Ti3Fe (P63/mmc)

Ti3Fe was built from Mn3Fe (P63/mmc) by replacing Mn by Ti.

Method
We optimised the atoms and lattice with plane-wave PBEsol in our DFT code, keeping the symmetry. We then ran r2SCAN (VASP) on the result. For comparison we relaxed it with the hybrid HSE06 (our DFT code).

Computing times, on virtual CPUs of a shared AMD EPYC server
Method | k-points | One run
PBEsol (our DFT code) | 10×10×10 | 41 s on 1 CPU
r2SCAN (VASP) | 10×10×10 | not given
HSE06 (our DFT code) | 8×8×8 | 38 s on 8 CPUs
One run is the wall time to compute the 8-atom cell from scratch, at fixed geometry with those k-points, plus any analysis of its bands, orbitals and charges, which differs between methods.

A machine-learned potential finds that this structure, once disturbed, distorts and gains at least 139 meV per atom. The properties listed below are for a state with no moment on Fe. HSE06 tends to make a metal's bands too wide and its moments too large, so a GGA is often nearer to measurement. The density of states is a broadened average over interpolated bands, and can be 20% or more from the value at the Fermi level itself.

Structure
The crystal is hexagonal (P63/mmc). Its primitive cell in POSCAR format:
Ti3Fe
1.0
5.8251 0 0
-2.9126 5.0447 0
0 0 4.003
Ti Fe
6 2
Direct
0.8203 0.6406 0.25
0.1797 0.3594 0.75
0.1797 0.8203 0.75
0.8203 0.1797 0.25
0.3594 0.1797 0.25
0.6406 0.8203 0.75
0.3333 0.6667 0.25
0.6667 0.3333 0.75

Properties
Property | PBEsol | HSE06 | r2SCAN
Formation energy (eV/atom) | 0.011 | n/a | n/a
Volume per atom (Å³) | 14.70 | 15.09 | n/a
Density of states at E_F (states/eV per atom) | 1.34 | 0.81 | 1.17
Highest phonon at Γ (cm⁻¹) | 315 | n/a | n/a

It has no band gap in PBEsol, and the states at the Fermi level are mainly Ti d and Fe d. It has none in HSE06 either. The machine-learned potential PET-OMat-S has no result, as it relaxes the crystal to another structure.

Stability
At 0 K, PBEsol finds it unstable against strain.